Relaxed structures: Nb2CO2Se

One point defect at a time was put into Nb2CO2Se: Nb vacancy (next to 1 C and 3 O); Nb vacancy (next to 2 C and 2 O). The perfect cell has 24 atoms. Its lattice was held, and the atoms relaxed.

A neutral Nb vacancy (next to 1 C and 3 O) in Nb2CO2Se (P21), 24-atom cell, relaxed in PBEsol (Quantum ESPRESSO):
23
Lattice="4.7815 0 4.9958 -1.7356 5.1144 5.6288 -1.7356 -5.1144 5.6288" pbc="T T T"
Se 1.625 -0.88 3.01
O -0.824 0.405 3.602
Nb 0.459 0.772 5.116
O -1.072 -4.134 6.001
C 1.475 -0.536 6.194
O -1.09 1.275 6.197
O 3.542 -2.084 7.173
Se 1.382 1.741 7.613
Nb -1.389 1.863 8.001
Se 1.073 -3.828 8.182
Nb 2.502 -0.635 8.185
Se -0.231 -1.294 8.929
O -2.402 0.485 8.874
C 0.081 -3.062 9.717
O 2.604 -1.395 9.933
C -0.485 2.155 9.874
O 2.48 3.75 10.086
Nb -1.376 0.536 10.748
Nb 0.836 3.22 10.94
Nb 1.214 -1.899 11.148
C 0.08 -0.454 11.958
O 2.102 -2.006 12.841
Nb 0.883 -0.92 13.837

A neutral Nb vacancy (next to 2 C and 2 O) in Nb2CO2Se (P21), 24-atom cell, relaxed in PBEsol (Quantum ESPRESSO):
23
Lattice="4.7815 0 4.9958 -1.7356 5.1144 5.6288 -1.7356 -5.1144 5.6288" pbc="T T T"
O -0.771 0.511 3.328
Se 1.737 -1.249 3.686
C 1.298 1.815 4.389
Nb 0.109 0.499 5.142
O -1.272 1.176 6.311
O -1.185 -4.034 6.425
C 1.081 -0.451 6.801
O 3.919 -1.954 7.205
Se 1.471 1.503 7.37
Se 1.344 -3.409 7.696
Nb -1.286 -3.21 8.129
Nb 2.623 -0.949 8.119
Nb -1.242 1.841 8.109
Se -0.092 -0.791 8.392
O -2.46 0.678 9.177
O 2.873 3.564 9.533
O 2.604 -1.392 9.956
C -0.277 2.164 10.04
Nb -1.315 0.804 10.937
Nb 0.979 -2.078 10.956
C -0.116 -0.689 11.584
O 2.12 -1.888 12.677
Nb 0.869 -0.64 13.712
